Relaxed structures from a DFT study of Si on S's site in MoS2 (P63/mmc)

They can include metastable forms and reference structures, such as a clean host or a free molecule. Learned potentials proposed many of the starting structures, and made any amorphous part.

A periodic cell (Mo18S35Si, charge -1, net moment 1 μB), relaxed in DD-RSH-CAM:
54
Lattice="9.5196 0 0 4.7598 8.2442 0 0 0 12.4361" pbc="T T T"
S 1.592 0.91 1.598
S 4.764 0.912 1.6
S 7.936 0.91 1.598
S 3.176 3.658 1.601
S 6.35 3.658 1.6
S 9.524 3.66 1.597
S 4.763 6.406 1.6
S 7.936 6.406 1.599
S 11.111 6.406 1.599
Mo 3.172 1.822 3.135
Mo 6.348 1.822 3.135
Mo 9.52 1.823 3.129
Mo 4.76 4.571 3.135
Mo 7.934 4.569 3.134
Mo 11.105 4.57 3.135
Mo 6.345 7.32 3.134
Mo 9.52 7.319 3.133
Mo 12.693 7.32 3.135
S 1.582 0.914 4.673
S 4.764 0.91 4.667
S 7.945 0.915 4.673
S 9.523 3.65 4.672
S 3.177 3.658 4.668
S 6.35 3.658 4.668
S 4.763 6.406 4.668
S 7.938 6.407 4.666
S 11.11 6.407 4.667
Si 9.514 1.823 7.712
S 3.162 1.819 7.765
S 6.34 1.82 7.762
S 4.751 4.568 7.766
S 7.92 4.571 7.771
S 11.096 4.568 7.767
S 6.338 7.312 7.77
S 9.51 7.316 7.788
S 12.685 7.318 7.763
Mo 1.617 0.886 9.313
Mo 4.759 0.919 9.309
Mo 7.903 0.893 9.311
Mo 3.174 3.658 9.295
Mo 6.335 3.657 9.297
Mo 9.514 3.699 9.314
Mo 4.753 6.398 9.297
Mo 7.922 6.401 9.314
Mo 11.113 6.403 9.31
S 3.18 1.836 10.842
S 6.328 1.837 10.844
S 9.515 1.823 10.795
S 4.749 4.566 10.83
S 7.899 4.569 10.844
S 11.121 4.573 10.842
S 6.325 7.294 10.844
S 9.512 7.317 10.833
S 12.696 7.299 10.844

A periodic cell (Mo18S35Si, charge +1, atomic moments summing to 0.9 μB), relaxed in HSE06:
54
Lattice="9.5196 0 0 4.7598 8.2442 0 0 0 12.4361" pbc="T T T"
S 1.594 0.909 1.623
S 4.763 0.914 1.63
S 7.932 0.909 1.624
S 3.175 3.659 1.631
S 6.348 3.66 1.631
S 9.522 3.665 1.623
S 4.762 6.408 1.631
S 7.933 6.408 1.63
S 11.111 6.409 1.63
Mo 9.519 1.826 3.141
Mo 3.169 1.823 3.162
Mo 6.347 1.823 3.162
Mo 4.756 4.571 3.162
Mo 7.931 4.57 3.159
Mo 11.102 4.571 3.16
Mo 6.342 7.322 3.162
Mo 9.517 7.321 3.157
Mo 12.692 7.324 3.163
S 1.57 0.924 4.691
S 4.762 0.913 4.684
S 7.956 0.926 4.692
S 9.521 3.642 4.69
S 3.172 3.66 4.686
S 6.35 3.66 4.686
S 4.762 6.41 4.687
S 7.936 6.41 4.684
S 11.107 6.41 4.684
S 3.183 1.819 7.748
S 6.319 1.82 7.747
S 7.908 4.592 7.749
S 11.109 4.59 7.747
S 6.347 7.297 7.748
S 12.675 7.304 7.746
Si 9.514 1.819 7.823
S 4.751 4.571 7.763
S 9.509 7.317 7.778
Mo 1.663 0.863 9.281
Mo 4.759 0.924 9.292
Mo 7.86 0.872 9.278
Mo 3.169 3.658 9.28
Mo 6.343 3.657 9.279
Mo 9.516 3.754 9.276
Mo 4.755 6.41 9.279
Mo 7.915 6.4 9.295
Mo 11.117 6.403 9.291
S 9.515 1.828 10.693
S 3.182 1.838 10.824
S 6.324 1.839 10.824
S 4.75 4.57 10.799
S 7.903 4.58 10.821
S 11.119 4.579 10.822
S 6.333 7.293 10.822
S 9.511 7.319 10.81
S 12.691 7.298 10.822

A periodic cell (Mo18S35Si, atomic moments summing to 1.5 μB), relaxed in HSE06:
54
Lattice="9.5196 0 0 4.7598 8.2442 0 0 0 12.4361" pbc="T T T"
S 1.589 0.915 1.607
S 4.761 0.917 1.61
S 7.932 0.915 1.608
S 3.175 3.664 1.61
S 6.346 3.664 1.61
S 9.521 3.666 1.606
S 4.76 6.412 1.61
S 7.933 6.412 1.61
S 11.108 6.413 1.61
Mo 3.169 1.829 3.142
Mo 6.344 1.829 3.143
Mo 9.517 1.829 3.134
Mo 4.757 4.577 3.142
Mo 7.93 4.575 3.141
Mo 11.103 4.576 3.141
Mo 6.343 7.325 3.141
Mo 9.517 7.325 3.14
Mo 12.691 7.325 3.143
S 1.58 0.921 4.672
S 4.76 0.916 4.67
S 7.942 0.921 4.673
S 3.174 3.664 4.671
S 6.347 3.665 4.671
S 9.52 3.655 4.672
S 4.761 6.412 4.671
S 7.934 6.412 4.67
S 11.107 6.412 4.67
Si 9.466 1.774 7.639
S 3.174 1.841 7.762
S 6.338 1.829 7.755
S 4.761 4.578 7.777
S 7.944 4.564 7.776
S 11.112 4.568 7.769
S 6.343 7.345 7.772
S 9.517 7.325 7.782
S 12.687 7.326 7.757
Mo 1.633 0.934 9.311
Mo 4.763 0.926 9.304
Mo 7.901 0.907 9.303
Mo 3.175 3.66 9.304
Mo 6.353 3.651 9.295
Mo 9.549 3.699 9.319
Mo 4.755 6.425 9.29
Mo 7.934 6.413 9.302
Mo 11.116 6.409 9.303
S 6.333 1.846 10.844
S 9.521 1.832 10.791
S 4.769 4.587 10.814
S 7.929 4.583 10.838
S 6.344 7.326 10.832
S 9.518 7.324 10.828
S 12.701 7.312 10.839
S 3.191 1.843 10.852
S 11.124 4.588 10.853

A periodic cell (Mo18S35Si, charge -1, atomic moments summing to 0.6 μB), relaxed in HSE06:
54
Lattice="9.5196 0 0 4.7598 8.2442 0 0 0 12.4361" pbc="T T T"
S 1.591 0.91 1.6
S 4.763 0.912 1.602
S 7.935 0.91 1.6
S 3.176 3.658 1.603
S 6.35 3.658 1.602
S 9.523 3.66 1.599
S 4.763 6.406 1.602
S 7.935 6.406 1.601
S 11.111 6.406 1.601
Mo 3.172 1.822 3.135
Mo 6.347 1.823 3.134
Mo 9.52 1.823 3.129
Mo 4.76 4.571 3.134
Mo 7.933 4.569 3.134
Mo 11.105 4.57 3.134
Mo 6.345 7.32 3.134
Mo 9.52 7.319 3.132
Mo 12.693 7.32 3.134
S 1.583 0.914 4.669
S 4.764 0.909 4.664
S 7.944 0.914 4.67
S 3.177 3.658 4.665
S 6.35 3.658 4.665
S 9.523 3.65 4.669
S 4.763 6.406 4.665
S 7.937 6.407 4.662
S 11.109 6.407 4.664
Si 9.515 1.824 7.719
S 3.163 1.819 7.768
S 6.341 1.821 7.765
S 4.751 4.569 7.768
S 7.921 4.571 7.774
S 11.096 4.568 7.77
S 6.338 7.313 7.772
S 9.51 7.316 7.79
S 12.686 7.319 7.766
Mo 1.618 0.885 9.314
Mo 4.759 0.918 9.309
Mo 7.901 0.892 9.312
Mo 3.174 3.658 9.296
Mo 6.335 3.657 9.297
Mo 9.514 3.7 9.315
Mo 4.754 6.398 9.297
Mo 7.922 6.401 9.314
Mo 11.113 6.403 9.31
S 3.18 1.837 10.84
S 6.328 1.837 10.842
S 9.515 1.823 10.792
S 4.749 4.566 10.828
S 7.899 4.57 10.842
S 11.122 4.573 10.841
S 6.326 7.294 10.842
S 9.513 7.317 10.831
S 12.696 7.299 10.842

A periodic cell (Mo18S35Si, charge -2), relaxed in HSE06:
54
Lattice="9.5196 0 0 4.7598 8.2442 0 0 0 12.4361" pbc="T T T"
S 1.584 0.916 1.592
S 4.761 0.914 1.592
S 7.936 0.916 1.593
S 3.172 3.659 1.592
S 6.351 3.657 1.59
S 9.522 3.659 1.59
S 4.759 6.414 1.591
S 7.929 6.407 1.593
S 11.109 6.408 1.591
Mo 3.169 1.824 3.127
Mo 6.347 1.825 3.126
Mo 9.518 1.828 3.13
Mo 4.761 4.577 3.115
Mo 7.934 4.568 3.124
Mo 11.102 4.572 3.126
Mo 6.341 7.327 3.124
Mo 9.518 7.321 3.124
Mo 12.691 7.325 3.124
S 1.575 0.921 4.679
S 4.761 0.908 4.66
S 7.945 0.919 4.682
S 9.522 3.645 4.675
S 3.182 3.663 4.655
S 6.343 3.662 4.657
S 4.759 6.406 4.657
S 7.937 6.41 4.655
S 11.105 6.41 4.659
Si 9.523 1.828 7.571
S 3.154 1.829 7.778
S 6.368 1.831 7.772
S 4.758 4.575 7.778
S 7.937 4.566 7.788
S 11.098 4.562 7.781
S 6.338 7.334 7.788
S 9.52 7.325 7.797
S 12.704 7.34 7.775
Mo 1.597 0.912 9.322
Mo 4.769 0.926 9.315
Mo 7.938 0.917 9.319
Mo 3.182 3.667 9.307
Mo 6.342 3.665 9.308
Mo 9.523 3.676 9.323
Mo 4.762 6.403 9.309
Mo 7.932 6.412 9.322
Mo 11.12 6.413 9.316
S 3.183 1.839 10.842
S 6.345 1.841 10.845
S 9.523 1.832 10.818
S 4.757 4.574 10.843
S 7.915 4.573 10.843
S 11.122 4.579 10.843
S 6.332 7.312 10.844
S 9.524 7.327 10.838
S 12.704 7.317 10.846

A periodic cell (Mo18S35Si, charge +1, atomic moments summing to 0.9 μB), relaxed in DD-RSH-CAM:
54
Lattice="9.5196 0 0 4.7598 8.2442 0 0 0 12.4361" pbc="T T T"
S 1.594 0.909 1.591
S 4.763 0.914 1.597
S 7.934 0.91 1.592
S 3.176 3.66 1.599
S 6.348 3.661 1.599
S 9.523 3.664 1.591
S 4.763 6.408 1.599
S 7.934 6.409 1.598
S 11.111 6.409 1.598
Mo 3.17 1.824 3.128
Mo 6.347 1.824 3.127
Mo 9.519 1.826 3.11
Mo 4.757 4.572 3.129
Mo 7.931 4.571 3.125
Mo 11.103 4.572 3.126
Mo 6.343 7.322 3.127
Mo 9.518 7.321 3.123
Mo 12.692 7.323 3.128
S 1.574 0.923 4.655
S 4.763 0.913 4.651
S 7.952 0.923 4.655
S 9.522 3.647 4.655
S 3.173 3.661 4.653
S 6.351 3.66 4.653
S 4.762 6.411 4.653
S 7.936 6.41 4.651
S 11.109 6.41 4.651
S 3.185 1.818 7.778
S 6.316 1.816 7.777
S 4.752 4.571 7.797
S 7.907 4.595 7.779
S 11.109 4.592 7.777
S 6.35 7.295 7.778
S 9.507 7.315 7.811
S 12.671 7.303 7.777
Si 9.517 1.823 7.892
Mo 1.675 0.856 9.317
Mo 4.758 0.925 9.325
Mo 7.847 0.864 9.313
Mo 3.167 3.656 9.313
Mo 6.344 3.654 9.312
Mo 9.515 3.769 9.312
Mo 4.754 6.413 9.312
Mo 7.911 6.397 9.329
Mo 11.118 6.401 9.325
S 9.515 1.828 10.701
S 4.75 4.57 10.828
S 9.509 7.317 10.841
S 3.184 1.837 10.858
S 6.321 1.836 10.858
S 7.9 4.582 10.857
S 11.12 4.581 10.857
S 6.334 7.29 10.858
S 12.687 7.297 10.857

A periodic cell (Mo18S35Si, atomic moments summing to 1.5 μB), relaxed in DD-RSH-CAM:
54
Lattice="9.5196 0 0 4.7598 8.2442 0 0 0 12.4361" pbc="T T T"
S 1.59 0.916 1.603
S 4.762 0.918 1.607
S 7.932 0.916 1.604
S 3.175 3.665 1.607
S 6.347 3.664 1.607
S 9.521 3.667 1.603
S 4.761 6.413 1.607
S 7.933 6.412 1.606
S 11.108 6.413 1.607
Mo 3.17 1.829 3.137
Mo 6.344 1.829 3.138
Mo 9.517 1.829 3.129
Mo 4.757 4.577 3.137
Mo 7.931 4.575 3.136
Mo 11.103 4.576 3.137
Mo 6.343 7.326 3.136
Mo 9.517 7.325 3.135
Mo 12.691 7.325 3.138
S 1.58 0.921 4.667
S 4.761 0.917 4.665
S 7.943 0.921 4.668
S 3.175 3.665 4.666
S 6.348 3.665 4.666
S 9.521 3.656 4.667
S 4.762 6.413 4.665
S 7.935 6.413 4.663
S 11.107 6.413 4.665
Si 9.466 1.774 7.637
S 3.172 1.84 7.768
S 6.337 1.829 7.76
S 4.76 4.577 7.784
S 7.942 4.564 7.781
S 11.111 4.567 7.774
S 6.342 7.343 7.778
S 9.517 7.324 7.79
S 12.686 7.325 7.762
Mo 1.631 0.932 9.316
Mo 4.763 0.926 9.309
Mo 7.902 0.908 9.307
Mo 3.173 3.66 9.309
Mo 6.353 3.651 9.3
Mo 9.547 3.697 9.324
Mo 4.755 6.424 9.295
Mo 7.933 6.413 9.308
Mo 11.117 6.409 9.308
S 6.334 1.845 10.848
S 9.52 1.831 10.794
S 4.768 4.586 10.818
S 7.928 4.582 10.843
S 6.343 7.325 10.837
S 9.518 7.324 10.831
S 12.701 7.312 10.844
S 3.19 1.841 10.855
S 11.122 4.588 10.857

A periodic cell (Mo18S35Si, charge -1, atomic moments summing to 0.6 μB), relaxed in DD-RSH-CAM:
54
Lattice="9.5196 0 0 4.7598 8.2442 0 0 0 12.4361" pbc="T T T"
S 1.592 0.91 1.597
S 4.764 0.912 1.599
S 7.936 0.91 1.597
S 3.177 3.659 1.6
S 6.351 3.658 1.599
S 9.524 3.66 1.597
S 4.763 6.407 1.599
S 7.936 6.407 1.598
S 11.111 6.407 1.598
Mo 3.172 1.823 3.131
Mo 6.348 1.823 3.13
Mo 9.52 1.823 3.125
Mo 4.76 4.571 3.13
Mo 7.934 4.57 3.129
Mo 11.106 4.571 3.13
Mo 6.346 7.32 3.129
Mo 9.52 7.32 3.128
Mo 12.693 7.32 3.13
S 1.583 0.915 4.664
S 4.764 0.91 4.659
S 7.945 0.914 4.665
S 3.178 3.659 4.66
S 6.351 3.658 4.66
S 9.524 3.651 4.664
S 4.764 6.407 4.659
S 7.938 6.407 4.657
S 11.11 6.407 4.659
Si 9.514 1.823 7.718
S 3.161 1.819 7.774
S 6.34 1.82 7.77
S 4.75 4.568 7.775
S 7.92 4.57 7.779
S 11.096 4.567 7.776
S 6.337 7.312 7.778
S 9.51 7.316 7.796
S 12.685 7.318 7.771
Mo 1.617 0.885 9.318
Mo 4.759 0.919 9.314
Mo 7.901 0.892 9.316
Mo 3.173 3.658 9.3
Mo 6.335 3.656 9.302
Mo 9.514 3.7 9.319
Mo 4.753 6.398 9.302
Mo 7.921 6.401 9.318
Mo 11.113 6.402 9.315
S 3.179 1.836 10.843
S 6.328 1.837 10.845
S 9.514 1.822 10.793
S 4.749 4.566 10.832
S 7.898 4.569 10.845
S 11.121 4.573 10.843
S 6.325 7.294 10.845
S 9.512 7.316 10.834
S 12.695 7.299 10.845

A periodic cell (Mo18S35Si, charge -2), relaxed in DD-RSH-CAM:
54
Lattice="9.5196 0 0 4.7598 8.2442 0 0 0 12.4361" pbc="T T T"
S 1.585 0.916 1.593
S 4.762 0.914 1.593
S 7.937 0.917 1.594
S 3.172 3.66 1.593
S 6.352 3.657 1.591
S 9.523 3.659 1.591
S 4.76 6.415 1.591
S 7.93 6.407 1.594
S 11.109 6.409 1.592
Mo 3.169 1.824 3.127
Mo 6.347 1.825 3.126
Mo 9.518 1.828 3.13
Mo 4.761 4.577 3.115
Mo 7.934 4.569 3.124
Mo 11.103 4.572 3.126
Mo 6.341 7.328 3.124
Mo 9.519 7.322 3.124
Mo 12.692 7.326 3.124
S 1.575 0.921 4.678
S 4.762 0.908 4.659
S 7.946 0.92 4.681
S 9.522 3.645 4.674
S 3.182 3.664 4.654
S 6.344 3.662 4.655
S 4.76 6.406 4.656
S 7.938 6.411 4.654
S 11.106 6.411 4.657
Si 9.522 1.827 7.572
S 3.154 1.828 7.779
S 6.367 1.83 7.773
S 4.758 4.575 7.779
S 7.936 4.565 7.789
S 11.097 4.561 7.782
S 6.337 7.333 7.789
S 9.52 7.325 7.798
S 12.703 7.34 7.776
Mo 1.596 0.912 9.322
Mo 4.769 0.926 9.315
Mo 7.937 0.916 9.319
Mo 3.182 3.666 9.307
Mo 6.342 3.664 9.308
Mo 9.523 3.675 9.323
Mo 4.761 6.403 9.309
Mo 7.932 6.411 9.322
Mo 11.12 6.412 9.316
S 3.182 1.838 10.841
S 6.344 1.841 10.844
S 9.522 1.831 10.817
S 4.756 4.573 10.842
S 7.914 4.572 10.842
S 11.122 4.578 10.842
S 6.332 7.311 10.843
S 9.524 7.327 10.837
S 12.703 7.316 10.845
